Relaxed structures: HfNbCN

The amount of O in HfNbCN was varied, by putting it in place of one N atom in cells of 28 and 16 atoms. In each cell the atoms and the lattice relaxed.

HfNbCN (R3m), relaxed in r2SCAN (VASP):
{"group": "R3m", "cell": {"a": 3.192, "c": 15.762}, "sites": [["C", "3a", 0, 0, 0.75], ["Hf", "3a", 0, 0, 0.4982], ["N", "3a", 0, 0, 0.2485], ["Nb", "3a", 0, 0, 0.0034]]}

O substituting for N in HfNbCN (R3m), 14.3% O, relaxed in LDA (VASP):
{"group": "R3", "cell": {"a": 8.332, "c": 15.516}, "sites": [["C", "3a", 0, 0, 0.2512], ["C", "9b", 0.0482, 0.8098, 0.9169], ["C", "9b", 0.1446, 0.43, 0.252], ["Hf", "3a", 0, 0, 0.5012], ["Hf", "9b", 0.0478, 0.8099, 0.1674], ["Hf", "9b", 0.1387, 0.4255, 0.5036], ["N", "9b", 0.0492, 0.8093, 0.4166], ["N", "9b", 0.1424, 0.4271, 0.7496], ["Nb", "3a", 0, 0, 0.9983], ["Nb", "9b", 0.0482, 0.7998, 0.6619], ["Nb", "9b", 0.1433, 0.4292, 0.9978], ["O", "3a", 0, 0, 0.7519]]}

O substituting for N in HfNbCN (R3m), 25% O, relaxed in LDA (VASP):
{"group": "R3m", "cell": {"a": 6.309, "c": 15.533}, "sites": [["C", "3a", 0, 0, 0.2451], ["C", "9b", 0.0005, 0.5002, 0.2528], ["Hf", "3a", 0, 0, 0.504], ["Hf", "9b", 0.1692, 0.3385, 0.8353], ["N", "9b", 0.1669, 0.3338, 0.084], ["Nb", "3a", 0, 0, 0.9971], ["Nb", "9b", 0.0258, 0.5129, 0.9955], ["O", "3a", 0, 0, 0.751]]}

O substituting for N in HfNbCN (R3m), 25% O, relaxed in r2SCAN (VASP):
{"group": "R3m", "cell": {"a": 6.401, "c": 15.844}, "sites": [["C", "3a", 0, 0, 0.2416], ["C", "9b", 0.0003, 0.5002, 0.252], ["Hf", "3a", 0, 0, 0.5055], ["Hf", "9b", 0.1691, 0.3383, 0.8352], ["N", "9b", 0.1669, 0.3338, 0.086], ["Nb", "3a", 0, 0, 0.9952], ["Nb", "9b", 0.0327, 0.5164, 0.9946], ["O", "3a", 0, 0, 0.7542]]}
